Relaxed structures: Se5S

The amount of Sb in Se5S was varied, by putting it in place of one Se atom (site 2 of 5) in cells of 30, 18 and 12 atoms. In each cell the atoms and the lattice relaxed.

Se5S (P1), relaxed in r2SCAN+rVV10 (VASP):
6
Lattice="-4.2841 0.0573 0.0178 2.0744 3.7342 4.9049 2.1084 3.7631 -4.9442" pbc="T T T"
Se 1.596 4.622 -3.29
Se -1.205 3.792 -1.629
Se 3.689 6.665 -0.061
Se 1.599 2.918 0.046
S 1.645 4.518 1.611
Se -1.253 3.84 3.221

Se5S (P1), relaxed in optB88-vdW (CP2K):
6
Lattice="-4.2218 0.0583 0.0224 2.0377 3.6726 5.0265 2.0809 3.6974 -5.068" pbc="T T T"
Se 1.55 4.578 -3.376
Se -1.141 3.737 -1.669
Se 3.606 6.508 -0.064
Se 1.554 2.84 0.047
S 1.604 4.475 1.654
Se -1.201 3.774 3.308

Sb substituting for Se (site 2 of 5) in Se5S (P1), 4% Sb, relaxed in rev-vdW-DF2 (VASP) (doubtful):
30
Lattice="6.1944 -3.7744 5.088 6.256 -3.6471 -5.0826 8.0625 7.0214 -0.1543" pbc="T T T"
S 11.863 0.585 -3.473
Se 9.738 -2.85 -3.44
Se 5.708 -2.758 -3.36
S 7.82 0.756 -3.433
Se 13.241 -0.258 -1.868
Sb 11.552 -3.847 -1.759
Se 9.225 -0.11 -1.82
Se 5.07 -0.01 -1.781
Se 11.192 3.407 -1.813
Se 7.199 -3.707 -1.654
Se 11.788 -1.451 -0.341
Se 7.564 6.183 -0.178
Se 15.902 -1.163 -0.135
Se 3.606 -0.955 -0.069
Se 7.741 -1.021 -0.114
Se 13.733 2.476 -0.073
Se 13.98 -4.619 0.017
Se 9.707 2.539 -0.041
Se 5.5 2.605 -0.014
Se 9.772 -4.666 0.1
Se 15.804 0.51 1.641
Se 7.772 0.754 1.601
S 9.731 4.181 1.59
S 9.885 -2.998 1.682
S 5.793 -2.868 1.737
Se 11.713 0.648 1.699
Se 11.137 3.445 3.23
Se 13.195 -0.268 3.301
Se 9.29 -0.161 3.321
Se 7.189 -3.687 3.363

Sb substituting for Se (site 2 of 5) in Se5S (P1), 4% Sb, relaxed in optB88-vdW (CP2K):
30
Lattice="6.3939 -3.8815 5.0864 6.4591 -3.7635 -5.0927 8.2991 7.1923 -0.1472" pbc="T T T"
Se 10.033 -2.964 -3.464
S 12.242 0.544 -3.478
Se 5.917 -2.887 -3.366
S 8.083 0.739 -3.441
Se 13.613 -0.307 -1.875
Sb 11.862 -3.926 -1.764
Se 9.492 -0.129 -1.835
Se 5.211 -0.019 -1.78
Se 11.514 3.472 -1.808
Se 7.412 -3.827 -1.658
Se 12.15 -1.51 -0.356
Se 7.806 6.345 -0.167
Se 16.419 -1.207 -0.142
Se 3.749 -0.968 -0.066
Se 8.008 -1.034 -0.121
Se 14.178 2.535 -0.058
Se 14.427 -4.739 0.004
Se 10.023 2.612 -0.039
Se 5.668 2.684 -0.011
Se 10.092 -4.766 0.108
Se 16.322 0.458 1.639
Se 8.034 0.738 1.594
S 10.043 4.246 1.592
S 10.214 -3.106 1.691
S 6.012 -3.005 1.732
Se 12.076 0.625 1.704
Se 11.455 3.516 3.232
Se 13.555 -0.295 3.299
Se 9.54 -0.175 3.322
Se 7.405 -3.812 3.362

Sb substituting for Se (site 2 of 5) in Se5S (P1), 6.67% Sb, relaxed in rev-vdW-DF2 (VASP) (doubtful):
18
Lattice="-0.159 7.1142 -0.092 -6.0365 -3.3632 -5.0064 -6.1204 -3.4874 5.2148" pbc="T T T"
S -4.521 0.973 -3.345
Se -6.699 -2.454 -3.229
Se -3.133 0.15 -1.704
Se -7.214 0.264 -1.659
Se -5.343 3.754 -1.705
Se -9.106 -3.323 -1.538
Se -0.666 5.971 -0.343
Se -4.597 -0.817 0.011
Se -8.713 -0.646 0.041
Se -6.802 2.857 0.044
Se -2.654 2.745 0.114
Se -10.695 -4.177 0.281
S -2.531 4.412 1.695
Se -4.61 0.921 1.77
Se -8.753 1.1 1.753
S -6.565 -2.54 1.863
Se -5.334 3.673 3.334
Sb -6.987 0.047 3.47

Sb substituting for Se (site 2 of 5) in Se5S (P1), 6.67% Sb, relaxed in optB88-vdW (CP2K):
18
Lattice="-0.199 7.2973 -0.0986 -6.2155 -3.4154 -5.0208 -6.303 -3.5515 5.2378" pbc="T T T"
S -4.634 0.998 -3.345
Se -6.898 -2.494 -3.226
Se -3.237 0.177 -1.712
Se -7.471 0.314 -1.672
Se -5.586 3.896 -1.731
Se -9.447 -3.363 -1.52
Se -0.691 6.111 -0.372
Se -4.707 -0.791 0.004
Se -8.965 -0.598 0.039
Se -2.771 2.884 0.124
Se -7.029 2.988 0.054
Se -11.019 -4.197 0.295
S -2.622 4.533 1.713
Se -4.739 0.929 1.776
Se -9.048 1.149 1.757
S -6.719 -2.658 1.851
Se -5.536 3.757 3.334
Sb -7.279 0.119 3.489

Sb substituting for Se (site 2 of 5) in Se5S (P1), 10% Sb, relaxed in rev-vdW-DF2 (VASP) (doubtful):
12
Lattice="2.1811 -3.7116 5.1338 -2.2239 3.6986 5.1414 -3.7441 -7.034 0.0423" pbc="T T T"
Se -2.301 -4.326 0.165
Se -4.292 -6.079 1.682
S -2.328 -2.658 1.756
Sb -2.507 -7.078 3.422
Se -0.973 -3.427 3.404
Se -2.408 -4.741 4.848
Se -0.747 -0.86 5.359
S -4.223 -6.188 6.891
Se -2.503 -2.616 7.06
Se -2.818 -6.988 8.519
Se -0.846 -3.514 8.623
Se -0.519 -0.842 10.219

Sb substituting for Se (site 2 of 5) in Se5S (P1), 10% Sb, relaxed in r2SCAN+rVV10 (VASP):
12
Lattice="2.3108 -3.9655 4.9629 -2.5818 4.056 5.1416 -3.4648 -7.2008 0.0548" pbc="T T T"
Se -2.139 -4.323 0.127
Se -0.607 0.935 1.582
S -2.21 -2.747 1.743
Se -0.884 -3.529 3.331
Sb -2.32 -7.188 3.372
Se -2.234 -4.891 4.709
Se -0.856 -0.788 5.385
S -4.047 -6.326 6.841
Se -2.726 -2.506 6.954
Se -2.684 -7.096 8.437
Se -1.063 -3.471 8.397
Se -0.645 -0.732 10.078

Sb substituting for Se (site 2 of 5) in Se5S (P1), 10% Sb, relaxed in optB88-vdW (CP2K):
12
Lattice="2.267 -3.8289 5.1288 -2.3495 3.8609 5.1854 -3.7517 -7.1966 0.0259" pbc="T T T"
Se -2.3 -4.384 0.149
Se -4.313 -6.232 1.655
S -2.34 -2.73 1.758
Sb -2.512 -7.192 3.41
Se -0.987 -3.504 3.403
Se -2.412 -4.852 4.83
Se -0.789 -0.844 5.429
S -4.25 -6.339 6.916
Se -2.577 -2.631 7.079
Se -2.834 -7.129 8.539
Se -0.908 -3.548 8.633
Se -0.534 -0.8 10.264
